Orthorhombic Ta3NbSe16I2 from first principles

This crystal was derived from Ta2Se8I (I422) by replacing 25% of the Ta by Nb in an ordered pattern.

VASP relaxed the cell in PBEsol, with PBE PAW potentials (Se, Nb_sv, I, Ta_pv), a 450 eV cutoff, Gaussian smearing of 0.02 eV. A copy was also relaxed with the machine-learned potential MACE-MPA-0.

Computing times, on virtual CPUs of a shared server
Method | k-points | One run
PBEsol (VASP) | 3×3×3 | 6.5 min on 2 CPUs
MACE-MPA-0 | n/a | under 1 s on 1 CPU
One run is the wall time to compute the 22-atom cell from scratch, at fixed geometry with those k-points, plus any analysis of its bands, orbitals and charges, which differs between methods.

Spin-orbit coupling is left out of the properties listed below, though the crystal holds I. The formation energy's elemental references include the I2 molecule.

data_Ta3NbSe16I2
_symmetry_space_group_name_H-M 'F222'
_symmetry_Int_Tables_number 22
_cell_length_a 12.761
_cell_length_b 13.309
_cell_length_c 13.372
_cell_angle_alpha 90
_cell_angle_beta 90
_cell_angle_gamma 90
loop_
_atom_site_label
_atom_site_fract_x
_atom_site_fract_y
_atom_site_fract_z
Se1 0.1298 0.1161 0.6654
Se2 0.1297 0.3336 0.1189
Se3 0.1213 0.2833 0.594
Se4 0.1192 0.0941 0.2152
I1 0.1541 0 0
Nb1 0.25 0.25 0.75
Ta1 0.25 0.25 0.25
Ta2 0.0044 0.25 0.75

Property | Method and value
Band gap (eV) | PBEsol gives 0.19
Formation energy (eV/atom) | PBEsol gives −0.576, MACE-MPA-0 gives −0.581
Volume per atom (Å³) | PBEsol gives 25.81, MACE-MPA-0 gives 28.85

The PBEsol gap is so narrow that the bands may be crossed or inverted.

At 0 K, MACE-MPA-0 finds a vibration that is very soft or unstable.